Relaxed structures: Th2MnN3

In Th2MnN3, every Mn atom was replaced by Fe, Co or Zn. Each began in the structure of Th2MnN3, and the atoms and the lattice relaxed within its symmetry.

Th2MnN3 (C2/m), spin-polarized, relaxed in r2SCAN (our DFT code):
{"group": "C2/m", "cell": {"a": 5.232, "b": 12.702, "c": 3.594, "beta": 133.31}, "sites": [["Mn", "2a", 0, 0, 0], ["N", "2d", 0, 0.5, 0.5], ["N", "4g", 0, 0.163, 0], ["Th", "4g", 0, 0.3548, 0]]}

Th2MnN3 (C2/m), spin-polarized, relaxed in PBEsol (VASP):
{"group": "C2/m", "cell": {"a": 5.126, "b": 12.717, "c": 3.54, "beta": 133.66}, "sites": [["Mn", "2a", 0, 0, 0], ["N", "2d", 0, 0.5, 0.5], ["N", "4g", 0, 0.1642, 0], ["Th", "4g", 0, 0.3554, 0]]}

Th2MnN3 (started in C2/m), spin-polarized, relaxed in LDA (our DFT code):
{"group": "Immm", "cell": {"a": 3.523, "b": 3.664, "c": 12.644}, "sites": [["Mn", "2a", 0, 0, 0], ["N", "2d", 0, 0.5, 0], ["N", "4i", 0, 0, 0.1642], ["Th", "4i", 0, 0, 0.3556]]}

Th2FeN3 (Immm), relaxed in PBEsol (VASP):
{"group": "Immm", "cell": {"a": 3.566, "b": 3.662, "c": 12.605}, "sites": [["Fe", "2a", 0, 0, 0], ["N", "2d", 0, 0.5, 0], ["N", "4i", 0, 0, 0.165], ["Th", "4i", 0, 0, 0.3568]]}

Th2FeN3 (Immm), relaxed in LDA (our DFT code):
{"group": "Immm", "cell": {"a": 3.556, "b": 3.628, "c": 12.498}, "sites": [["Fe", "2a", 0, 0, 0], ["N", "2d", 0, 0.5, 0], ["N", "4i", 0, 0, 0.1643], ["Th", "4i", 0, 0, 0.3568]]}

Th2CoN3 (Immm), relaxed in LDA (our DFT code):
{"group": "Immm", "cell": {"a": 3.509, "b": 3.727, "c": 12.328}, "sites": [["Co", "2a", 0, 0, 0], ["N", "2d", 0, 0.5, 0], ["N", "4i", 0, 0, 0.1626], ["Th", "4i", 0, 0, 0.358]]}

Th2ZnN3 (Immm), unstable to distortion according to a learned potential, relaxed in PBEsol (VASP):
{"group": "Immm", "cell": {"a": 3.451, "b": 3.805, "c": 13.321}, "sites": [["N", "2d", 0, 0.5, 0], ["N", "4i", 0, 0, 0.1765], ["Th", "4i", 0, 0, 0.3548], ["Zn", "2a", 0, 0, 0]]}

Th2ZnN3 (Immm), unstable to distortion according to a learned potential, relaxed in LDA (our DFT code):
{"group": "Immm", "cell": {"a": 3.431, "b": 3.766, "c": 13.25}, "sites": [["N", "2d", 0, 0.5, 0], ["N", "4i", 0, 0, 0.1765], ["Th", "4i", 0, 0, 0.3549], ["Zn", "2a", 0, 0, 0]]}
